Monoclinic Rb2LiFe3F12 from first principles

The starting structure is that of Cs2LiV3F12 (R-3m), with V replaced by Fe, and Cs replaced by Rb.

VASP relaxed the atoms and the lattice in PBE+U, with PBE PAW potentials (Li_sv, F, Fe_pv, Rb_sv), a 520 eV cutoff, Gaussian smearing of 0.05 eV, U = 5.3 eV on Fe d and 4×4×4 k-points along the computed cell's own vectors. r2SCAN was run once at that geometry, with no U, from the same starting spins. The spins are collinear and spin–orbit coupling is left out, so no moment has an orbital part. An atom's moment is the part within a sphere round it, so the atoms' moments needn't add up to the cell's. In a test, such moments on V to Ni lay typically 0.2 to 0.4 μB from measured ordered moments. In a test, a search of spin orders like the one below ended with antiparallel spins for three in four known antiferromagnets, and with parallel ones for seven in eight ferromagnets.

Computing times, on virtual CPUs of a shared Intel Xeon server
Method | k-points | Work | Runs | Total CPU time
PBE+U (VASP) | 4×4×4 | 1 cell of 18 atoms, relaxed | 5 | 2.1 h
r2SCAN (VASP) | 4×4×4 | 1 cell of 18 atoms, fixed geometry | 1 | 92 min
A total includes any relaxation, mostly from another method's geometry, and further runs for band edges, spin states, other properties or references, whose cells and meshes can differ.

The relaxed crystal lies within 0.1 Å of the higher symmetry R-3m. In a test of crystals so near a higher symmetry, about one in twenty had stopped over 1 meV per atom short of its minimum. The PBE+U formation energy is against the pure elements, each relaxed by the same method but with no U on Fe. It includes the fitted corrections of Wang et al. (2021) that the Materials Project uses: −0.462 eV for each F and −2.256 eV for each Fe. In a test on known compounds, such values lay typically 0.05 eV per atom from measured enthalpies, and over 0.18 in one case of ten. It doesn't show whether the crystal is stable against other compounds.

Property | Method and value
Net spin moment of the 18-atom cell | PBE+U gives 5.00 μB, r2SCAN gives 5.00 μB
Formation energy | PBE+U gives −2.849 eV/atom
Volume | PBE+U gives 15.84 Å³ per atom

In PBE+U the state given has antiparallel spins that don't cancel, and a gap at the computed k-points. Its spins started with sizes of 5 μB on Fe. The crystal was first relaxed from a start with parallel spins, and one other pattern of signs was then tried at that geometry. That lay 35 meV per atom of Fe below the first state, so it was relaxed in its turn and is the one given. The first had parallel spins, with a net moment of 15.00 μB for this cell. An order that wasn't tried may lie lower. The relaxation kept the symmetry of the atoms and their starting spins. Any distortions of under 0.02 Å were then averaged out. The crystal started in the space group R-3m and ended in C2/m. That change may belong to this one state at 0 K, and need not be seen in a sample.

The crystal is monoclinic (C2/m). Its 18-atom cell in extended XYZ format, in Å:
18
Lattice="3.7247 2.1545 5.9198 -3.7324 2.1549 5.9245 -0.0034 -4.3029 5.9198" pbc="T T T"
Li 0 0 0
F 2.292 1.328 9.252
F -2.222 -1.283 12.959
F -0.005 -2.649 9.252
F 0 2.566 12.959
F 2.2 -1.27 12.954
F -2.287 1.32 9.278
F -2.303 -1.322 8.512
F 2.211 1.289 4.805
F -0.006 2.655 8.512
F -0.011 -2.56 4.805
F -2.211 1.276 4.81
F 2.276 -1.314 8.486
Fe 1.862 1.077 2.96
Fe -0.002 -2.151 2.96
Fe -1.866 1.077 2.962
Rb -0.002 0.001 6.442
Rb -0.009 0.005 11.322

Spin moments in μB, in the same order of atoms:
PBE+U: 0.00 0.00 0.11 0.00 0.11 −0.11 0.12 0.00 0.11 0.00 0.11 −0.11 0.12 4.42 4.42 −4.40 0.00 0.00
r2SCAN: 0.00 0.00 0.14 0.00 0.14 −0.13 0.15 0.00 0.14 0.00 0.14 −0.13 0.15 4.27 4.27 −4.25 0.00 0.00